TiMo4Co (C2/m)

This crystal was modelled from TiMo4Al (C2/m) by replacing Al by Co.

How was it computed?
VASP relaxed the cell in r2SCAN, with PBE PAW potentials (Ti_sv, Co, Mo_sv), a 450 eV cutoff, Gaussian smearing of 0.1 eV. A copy was also relaxed with PBEsol (GPAW) and the machine-learned potential PET-OMat-S.

Computing times, on virtual CPUs of a shared Intel Xeon server
Method | k-points | One run
r2SCAN (VASP) | 13×13×7 | not given
PBEsol (GPAW) | 13×13×7 | 8.3 min on 8 CPUs
PET-OMat-S | n/a | under 1 s on 1 CPU
PBEsol+DMFT (w2dynamics) | 12×12×6 | not given
One run is the wall time to compute the 6-atom cell from scratch, at fixed geometry with those k-points, plus any analysis of its bands, orbitals and charges, which differs between methods. DMFT's k-points and times are for primitive cells, which can have fewer atoms, and one run covers its bands and all the iterations of its loop.

r2SCAN tends to overstate a metal's moments. The density of states is a broadened average over interpolated bands, and can be 20% or more from the value at the Fermi level itself. The spins were started parallel, and another order may lie lower.

Where are the atoms?
The crystal is monoclinic (C2/m). Its primitive cell in extended XYZ format, in Å:
6
Lattice="-1.4658 -1.5742 -4.5859 -1.4658 1.5742 -4.5859 6.2281 0 -0.0377" pbc="T T T"
Co 3.114 0 -0.019
Ti 0 0 0
Mo 3.173 0 -3.042
Mo 0.123 0 -6.167
Mo 0.115 0 -3.077
Mo 3.182 0 -6.132

What does the calculation predict?
Formation energy (eV/atom): r2SCAN gives 0.040, PBEsol gives 0.037, PET-OMat-S gives 0.038
Spin moment per atom (μB): r2SCAN gives 0.33, PBEsol gives 0.27
Volume per atom (Å³): r2SCAN gives 15.02, PBEsol gives 14.56, PET-OMat-S gives 15.05
Bulk modulus (GPa): PET-OMat-S gives 202
Density of states at E_F (states/eV per atom): r2SCAN gives 0.77, PBEsol gives 0.96

It has no band gap in r2SCAN, and the states at the Fermi level are mainly Mo d. Dynamical mean-field theory (PBEsol+DMFT in w2dynamics; U = 7.3 eV and J = 0.88 eV on Co d; U = 3.2 eV and J = 0.53 eV on Mo d; U = 3.7 eV and J = 0.57 eV on Ti d) describes the paramagnet at 600 K. Such results depend on U and J. The paramagnet is a metal whose quasiparticles are damped, so its mass enhancement is rough. It has a mass enhancement of 1.7 and unscreened d moments of up to 0.8 μB.

What is known of its stability?
At 0 K, PET-OMat-S finds no imaginary vibration in a supercell of 48 atoms. In r2SCAN it is unstable against its elements.